Crystal record: Nb6C5S (P-31m)

Nb6C5S was modelled from NbN (P63/mmc) by replacing 83.3% of the N by C in an ordered pattern, then replacing N by S.

r2SCAN: meta-GGA DFT (VASP), gave the structure
PBEsol: plane-wave DFT (GPAW), relaxed for itself
SevenNet-0: machine-learned potential, relaxed for itself

Computing times, on virtual CPUs of a shared Intel Xeon server
Method | k-points | One run
r2SCAN (VASP) | 7×7×6 | not given
PBEsol (GPAW) | 7×7×6 | 3.3 min on 8 CPUs
MS2 (VASP) | 7×7×6 | not given
SevenNet-0 | n/a | under 1 s on 1 CPU
One run is the wall time to compute the 12-atom cell from scratch, at fixed geometry with those k-points, plus any analysis of its bands, orbitals and charges, which differs between methods.

The formation energy's elemental references include diamond-cubic C and the S8 molecule. The density of states is a broadened average over interpolated bands, and can be 20% or more from the value at the Fermi level itself.

The crystal is trigonal (P-31m). Its primitive cell in extended XYZ format, in Å:
12
Lattice="2.7264 -4.7222 0 2.7264 4.7222 0 0 0 5.5786" pbc="T T T"
C 0 0 2.789
C 2.726 -1.574 2.789
C 2.726 1.574 2.789
C 2.726 -1.574 0
C 2.726 1.574 0
S 0 0 0
Nb 1.919 0 4.093
Nb 1.767 3.06 4.093
Nb 1.767 -3.06 4.093
Nb 0.96 1.662 1.486
Nb 3.533 0 1.486
Nb 0.96 -1.662 1.486

Formation energy (eV/atom): r2SCAN gives −0.572, PBEsol gives −0.545, SevenNet-0 gives −0.468
Volume per atom (Å³): r2SCAN gives 11.97, PBEsol gives 11.66, SevenNet-0 gives 12.37
Density of states within 0.4 eV of E_F (states/eV per atom): r2SCAN gives 0.45, PBEsol gives 0.46

It has no band gap in r2SCAN, and the states at the Fermi level are mainly Nb d.

At 0 K, SevenNet-0 finds it unstable, with imaginary vibration at the zone centre (down to 44i cm⁻¹).